Relaxed structures: AuRhS2

Superlattices of AuRhS2 and AuMnS2 were built with (010) interfaces. Each has n planes of Rh and then n of Mn, and n was varied. Indices refer to the conventional cell of the ordered crystal (P2/c). Each stands free: its atoms and lattice relaxed, so the two kinds of layer share one in-plane lattice. The two pure crystals are given unstrained, in the same structure.

AuRhS2 (P2/c), relaxed in HISS:
{"group": "P2/c", "cell": {"a": 6.784, "b": 3.536, "c": 6.174, "beta": 98.35}, "sites": [["Au", "2b", 0.5, 0.5, 0], ["Rh", "2e", 0, 0.2508, 0.25], ["S", "4g", 0.1761, 0.2689, 0.9472]]}
